Relaxed structures: MgF2

In MgF2, one F atom in 16 was replaced by O or S. All runs used one cell of 24 atoms, in which the atoms and the lattice relaxed.

O substituting for F in MgF2 (Pa-3), 1 in 16, spin-polarized, relaxed in PBEsol (VASP):
{"group": "R3", "cell": {"a": 7.013, "c": 17.083}, "sites": [["F", "3a", 0, 0, 0.1758], ["F", "3a", 0, 0, 0.6692], ["F", "3a", 0, 0, 0.8271], ["F", "9b", 0.0389, 0.7723, 0.942], ["F", "9b", 0.0454, 0.776, 0.443], ["F", "9b", 0.1055, 0.3931, 0.2232], ["F", "9b", 0.1099, 0.3949, 0.7244], ["Mg", "3a", 0, 0, 0.5018], ["Mg", "3a", 0, 0, 0.9998], ["Mg", "9b", 0.0011, 0.502, 0.5005], ["Mg", "9b", 0.1676, 0.8319, 0.3332], ["O", "3a", 0, 0, 0.3275]]}

S substituting for F in MgF2 (Pa-3), 1 in 16, spin-polarized, relaxed in PBEsol (VASP):
{"group": "R3", "cell": {"a": 7.275, "c": 16.857}, "sites": [["F", "3a", 0, 0, 0.1767], ["F", "3a", 0, 0, 0.3323], ["F", "3a", 0, 0, 0.8333], ["F", "9b", 0.0451, 0.4383, 0.6088], ["F", "9b", 0.0476, 0.267, 0.4439], ["F", "9b", 0.0997, 0.7117, 0.2209], ["F", "9b", 0.1122, 0.6912, 0.7248], ["Mg", "3a", 0, 0, 0.5022], ["Mg", "3a", 0, 0, 0.9938], ["Mg", "9b", 0.0325, 0.5373, 0.9981], ["Mg", "9b", 0.1634, 0.3414, 0.8297], ["S", "3a", 0, 0, 0.683]]}
